Sr2MnSi3 (Pnnm)

The starting structure is that of LiSr2Ge3 (Pnnm), with Li replaced by Mn, and Ge replaced by Si.

VASP relaxed the atoms and the lattice in PBE, with PBE PAW potentials (Si, Mn_pv, Sr_sv), a 520 eV cutoff, Gaussian smearing of 0.1 eV and 3×3×6 k-points along the computed cell's own vectors. The spins are collinear and spin–orbit coupling is left out, so no moment has an orbital part. An atom's moment is the part within a sphere round it, so the atoms' moments needn't add up to the cell's. In a test, such moments on V to Ni lay typically 0.2 to 0.4 μB from measured ordered moments. In a test, a search of spin orders like the one below ended with antiparallel spins for three in four known antiferromagnets, and with parallel ones for seven in eight ferromagnets.

Computing times, on virtual CPUs of a shared Intel Xeon server
Method | k-points | Work | Runs | Total CPU time
PBE (VASP) | 3×3×6 | 1 cell of 24 atoms, relaxed | 6 | 7.4 h
A total includes any relaxation, mostly from another method's geometry, and further runs for band edges, spin states, other properties or references, whose cells and meshes can differ.

The PBE formation energy is against the pure elements, each relaxed by the same method, and has no fitted corrections. In a test on known compounds, such values lay typically 0.05 eV per atom from measured enthalpies, and over 0.18 in one case of ten. It doesn't show whether the crystal is stable against other compounds.

Property | Method and value
Net spin moment of the 24-atom cell | PBE gives 0.00 μB
Formation energy | PBE gives −0.261 eV/atom
Volume | PBE gives 22.92 Å³ per atom

In PBE the state given has antiparallel spins that cancel, and no gap or one of under 0.1 eV. Its spins started with sizes of 4 μB on Mn. The crystal was first relaxed from a start with parallel spins, and two other patterns of signs were then tried at that geometry. The lower lay 43 meV per atom of Mn below the first state, so it was relaxed in its turn and is the one given. The first had parallel spins, with a net moment of 15.30 μB for this cell. An order that wasn't tried may lie lower. The relaxation kept the symmetry of the atoms and their starting spins. Any distortions of under 0.02 Å were then averaged out.

The crystal is orthorhombic (Pnnm). Its 24-atom cell in JSON:
{"lattice_angstrom": [[11.1124, 0.0, 0.0], [0.0, 11.2286, 0.0], [0.0, 0.0, 4.4084]], "species": ["Si", "Si", "Si", "Si", "Si", "Si", "Si", "Si", "Si", "Si", "Si", "Si", "Mn", "Mn", "Mn", "Mn", "Sr", "Sr", "Sr", "Sr", "Sr", "Sr", "Sr", "Sr"], "fractional": [[0.5403, 0.4003, 0.5], [0.4597, 0.5997, 0.5], [0.0403, 0.0997, 0.0], [0.9597, 0.9003, 0.0], [0.7494, 0.3707, 0.5], [0.2506, 0.6293, 0.5], [0.2494, 0.1293, 0.0], [0.7506, 0.8707, 0.0], [0.1067, 0.4506, 0.5], [0.8933, 0.5494, 0.5], [0.6067, 0.0494, 0.0], [0.3933, 0.9506, 0.0], [0.1361, 0.209, 0.5], [0.8639, 0.791, 0.5], [0.6361, 0.291, 0.0], [0.3639, 0.709, 0.0], [0.5568, 0.8488, 0.5], [0.4432, 0.1512, 0.5], [0.0568, 0.6512, 0.0], [0.9432, 0.3488, 0.0], [0.8201, 0.0847, 0.5], [0.1799, 0.9153, 0.5], [0.3201, 0.4153, 0.0], [0.6799, 0.5847, 0.0]]}

Spin moments in μB, in the same order of atoms:
PBE: 0.03 −0.03 −0.03 0.03 0.03 −0.03 −0.03 0.03 −0.02 0.02 0.02 −0.02 3.64 −3.64 −3.64 3.64 −0.01 0.01 0.01 −0.01 0.00 0.00 0.00 0.00